Relaxed structures: Cs2WClBr5

One point defect at a time was put into Cs2WClBr5: W-on-Br antisite (site 1 of 2); W interstitial. The perfect cell has 36 atoms. Its lattice was held, and the atoms relaxed.

A neutral W-on-Br antisite (site 1 of 2) in Cs2WClBr5 (I4mm), 36-atom cell, relaxed in r2SCAN:
{"group": "I4mm", "cell": {"a": 10.717, "c": 21.398}, "sites": [["Br", "2a", 0, 0, 0.2698], ["Br", "4b", 0, 0.5, 0.0213], ["Br", "8d", 0, 0.226, 0.8387], ["Br", "8d", 0, 0.2374, 0.3871], ["Br", "8d", 0, 0.2422, 0.6432], ["Br", "8d", 0, 0.2652, 0.1321], ["Cl", "2a", 0, 0, 0.499], ["Cl", "2a", 0, 0, 0.9968], ["Cl", "4b", 0, 0.5, 0.2498], ["Cs", "8c", 0.2243, 0.2243, 0.9951], ["Cs", "8c", 0.23, 0.23, 0.2526], ["W", "2a", 0, 0, 0.3905], ["W", "2a", 0, 0, 0.6943], ["W", "2a", 0, 0, 0.8007], ["W", "4b", 0, 0.5, 0.1422]]}

A neutral W-on-Br antisite (site 1 of 2) in Cs2WClBr5 (I4mm), 36-atom cell, relaxed in PBEsol:
{"group": "I4mm", "cell": {"a": 10.485, "c": 21.064}, "sites": [["Br", "2a", 0, 0, 0.2676], ["Br", "4b", 0, 0.5, 0.0206], ["Br", "8d", 0, 0.2286, 0.8404], ["Br", "8d", 0, 0.2406, 0.3864], ["Br", "8d", 0, 0.2435, 0.6413], ["Br", "8d", 0, 0.2619, 0.1327], ["Cl", "2a", 0, 0, 0.4994], ["Cl", "2a", 0, 0, 0.9978], ["Cl", "4b", 0, 0.5, 0.252], ["Cs", "8c", 0.2244, 0.2244, 0.9945], ["Cs", "8c", 0.2311, 0.2311, 0.2529], ["W", "2a", 0, 0, 0.389], ["W", "2a", 0, 0, 0.693], ["W", "2a", 0, 0, 0.8018], ["W", "4b", 0, 0.5, 0.143]]}

A neutral W interstitial in Cs2WClBr5 (I4mm), 36-atom cell, relaxed in r2SCAN:
37
Lattice="-7.5781 -7.5781 0 7.5781 -7.5781 0 7.5781 0 10.6992" pbc="T T T"
Cs 0.017 -11.444 0.066
Cs -3.914 -7.546 0.07
Cs 3.948 -7.546 0.07
Br 3.79 -11.294 0.159
Cl 0.017 -7.643 0.21
Br 3.823 -3.716 0.159
Cs 0.017 -3.435 0.165
Br -1.996 -5.562 2.613
Br 2.031 -5.562 2.613
Br 1.984 -13.141 2.679
W 3.775 -11.335 2.695
Br -1.954 -9.532 2.687
Br 1.988 -9.532 2.687
Br 5.628 -5.563 2.679
W 3.838 -3.757 2.695
Br 5.577 -9.524 2.759
Br 2.035 -1.946 2.759
Cl 3.783 -11.384 5.07
Br 7.595 -7.445 5.088
Cl 3.829 -3.806 5.07
Cs 0.017 -4.009 5.178
Cs 0.017 -11.243 5.294
Cs -3.664 -7.524 5.29
Cs 3.699 -7.524 5.29
Br 0.017 -7.583 5.469
W 7.595 -8.396 7.322
Br 5.789 -13.337 8.009
Br 5.62 -9.673 7.972
Br 9.571 -9.673 7.972
Br 1.825 -9.334 8.031
W 0.017 -7.547 8.019
Br 1.824 -5.759 8.009
Br 5.788 -1.756 8.031
Br 5.654 -5.442 8.082
Br 9.537 -5.442 8.082
W 7.595 -6.744 8.802
Cl 0.017 -7.509 10.418

A neutral W interstitial in Cs2WClBr5 (I4mm), 36-atom cell, relaxed in PBEsol:
37
Lattice="-7.4143 -7.4143 0 7.4143 -7.4143 0 7.4143 0 10.5318" pbc="T T T"
Cs 0.017 -11.195 0.059
Br -3.666 -11.048 0.134
Br 3.7 -11.048 0.134
Cs -3.831 -7.382 0.067
Cs 3.864 -7.382 0.067
Cl 0.017 -7.488 0.219
Cs 0.017 -3.361 0.166
Br 1.911 -12.883 2.637
Br -1.882 -9.299 2.646
Br 1.915 -9.299 2.646
Br -1.937 -5.464 2.575
Br 1.971 -5.464 2.575
Br 5.537 -5.469 2.637
W 3.683 -11.091 2.657
Br 5.472 -9.297 2.719
W 3.765 -3.676 2.657
Br 1.976 -1.882 2.719
Cl 3.688 -11.141 5.02
Br 7.431 -7.271 4.998
Cl 3.76 -3.727 5.02
Cs 0.017 -3.921 5.096
Cs 0.017 -10.999 5.215
Cs -3.588 -7.358 5.211
Cs 3.621 -7.358 5.211
Br 0.017 -7.421 5.358
W 7.431 -8.25 7.203
Br 5.449 -9.488 7.838
Br 9.413 -9.488 7.838
Br 5.638 -13.028 7.883
Br 1.813 -9.155 7.901
W 0.017 -7.388 7.888
Br 1.81 -5.614 7.883
Br 5.635 -1.741 7.901
Br 5.496 -5.294 7.956
Br 9.367 -5.294 7.956
W 7.431 -6.571 8.668
Cl 0.017 -7.348 10.273
